Crystal record: Ga2Al3BP6 (P3m1)

Ga2Al3BP6 was modelled from Ga2Al3BN6 (P3m1; itself made from GaN by substitution) by replacing N by P.

PBE: plane-wave DFT (VASP), gave the structure
PBE0@PBE: hybrid DFT (GPAW), at the PBE geometry
PET-OMAD-S: machine-learned potential, relaxed for itself

Computing times, on virtual CPUs of a shared server
Method | k-points | One run
PBE (VASP) | 8×8×2 | not given
rSCAN (GPAW) | 8×8×2 | 6 min on 4 CPUs
PBE0@PBE (GPAW) | 4×4×1 | 1.9 min on 2 CPUs
PET-OMAD-S | n/a | under 1 s on 1 CPU
One run is the wall time to compute the 12-atom cell from scratch, at fixed geometry with those k-points, plus any analysis of its bands, orbitals and charges, which differs between methods.

The formation energy's elemental references include orthorhombic P.

The crystal is trigonal (P3m1). Its primitive cell in fractional coordinates:
a, b, c = 3.777, 3.777, 18.822 Å; α, β, γ = 90°, 90°, 120°
B 0.3333 0.6667 0.6712
P 0.6667 0.3333 0.2934
P 0.3333 0.6667 0.1215
P 0.6667 0.3333 0.6377
P 0.3333 0.6667 0.465
P 0.6667 0.3333 0.9496
P 0.3333 0.6667 0.7771
Al 0.6667 0.3333 0.5101
Al 0.6667 0.3333 0.8234
Al 0.3333 0.6667 0.9951
Ga 0.6667 0.3333 0.1672
Ga 0.3333 0.6667 0.3387

Al has 4 P at 2.34 to 2.40 Å; Ga has 4 P at 2.34 to 2.38 Å; B has 4 P at 1.99 to 2.27 Å.

At 0 K, PET-OMAD-S finds no imaginary vibration in a supercell of 48 atoms.

Band gap (eV): PBE gives 0.61, PBE0@PBE gives 2.09
Formation energy (eV/atom): PBE gives −0.370, PET-OMAD-S gives −0.341
Volume per atom (Å³): PBE gives 19.38, PET-OMAD-S gives 18.84
Bulk modulus (GPa): PET-OMAD-S gives 87
Harmonic-mean electron mass (m_e): PBE gives 0.198
Harmonic-mean hole mass (m_e): PBE gives 0.33

In PBE the gap is direct; the valence edge is mainly P p; the conduction edge is mainly B s and P s.